Crystal record: Pb3ZnS4 (R-3m)

This crystal was modelled from Pb3ZnSe4 (R-3m; itself made from Pb3CdSe4 by substitution) by replacing Se by S.

We optimised the atoms and lattice with plane-wave PBEsol in VASP, keeping the symmetry. For comparison we relaxed it with the machine-learned potential PET-MAD-S 1.6.

Computing times, on virtual CPUs of a shared server
Method | k-points | One run
PBEsol (VASP) | 7×7×7 | 2.8 min on 2 CPUs
PET-MAD-S 1.6 | n/a | under 1 s on 1 CPU
One run is the wall time to compute the 8-atom cell from scratch, at fixed geometry with those k-points, plus any analysis of its bands, orbitals and charges, which differs between methods.

A machine-learned potential finds that this structure, once disturbed, distorts and gains at least 40 meV per atom. The formation energy's elemental references include the S8 molecule.

The crystal is trigonal (R-3m). Its primitive cell in fractional coordinates:
a, b, c = 4.001, 4.001, 13.454 Å; α, β, γ = 98.55°, 90°, 60°
Zn 0 0 0
S 0.8781 0.2438 0.3658
S 0.635 0.7301 0.0951
S 0.365 0.2699 0.9049
S 0.1219 0.7562 0.6342
Pb 0.744 0.512 0.7679
Pb 0.5 0 0.5
Pb 0.256 0.488 0.2321

Zn has 6 S at 2.63 Å; Pb has 6 S at 2.91 to 2.94 Å.

Property | Method and value
Formation energy (eV/atom) | PBEsol gives −0.499, PET-MAD-S 1.6 gives −0.654
Volume per atom (Å³) | PBEsol gives 22.97, PET-MAD-S 1.6 gives 23.77

It has no band gap in PBEsol.

At 0 K, PET-MAD-S 1.6 finds it unstable against strain.